Computed properties of W3MoB8 (P3m1)

The starting structure is that of WB2 (P6_3/mmc), with 1/4 of the W replaced by Mo in one ordered arrangement.

How was it computed?
The geometry is from PBE (VASP, 520 eV cutoff) under symmetry constraints. Values from the machine-learned potential MACE-MPA-0 follow a separate relaxation.

Computing times, on virtual CPUs of a shared server
Method | k-points | One run
PBE (VASP) | 12×12×2 | not given
rSCAN (GPAW) | 12×12×2 | 3.4 min on 4 CPUs
MACE-MPA-0 | n/a | under 1 s on 1 CPU
One run is the wall time to compute the 12-atom cell from scratch, at fixed geometry with those k-points, plus any analysis of its bands, orbitals and charges, which differs between methods.

The density of states is a broadened average over interpolated bands, and can be 20% or more from the value at the Fermi level itself.

Where are the atoms?
The crystal is trigonal (P3m1). Its primitive cell in fractional coordinates:
a, b, c = 3.019, 3.019, 14.047 Å; α, β, γ = 90°, 90°, 120°
B 0.3333 0.6667 0.5226
B 0.6667 0.3333 0.4771
B 0 0 0.2501
B 0.3333 0.6667 0.9774
B 0.6667 0.3333 0.2503
B 0.6667 0.3333 0.0231
B 0.3333 0.6667 0.75
B 0 0 0.7499
Mo 0.3333 0.6667 0.3641
W 0.3333 0.6667 0.1357
W 0.6667 0.3333 0.6349
W 0.6667 0.3333 0.8649

What is known of its stability?
At 0 K, MACE-MPA-0 finds no imaginary vibration in a supercell of 48 atoms.

What does the calculation predict?
Property | PBE | MACE-MPA-0
Formation energy (eV/atom) | −0.361 | −0.382
Volume per atom (Å³) | 9.24 | 9.31
Bulk modulus (GPa) | n/a | 333
Density of states within 0.4 eV of E_F (states/eV per atom) | 0.28 | n/a

It has no band gap in PBE, and the states at the Fermi level are mainly W d and Mo d.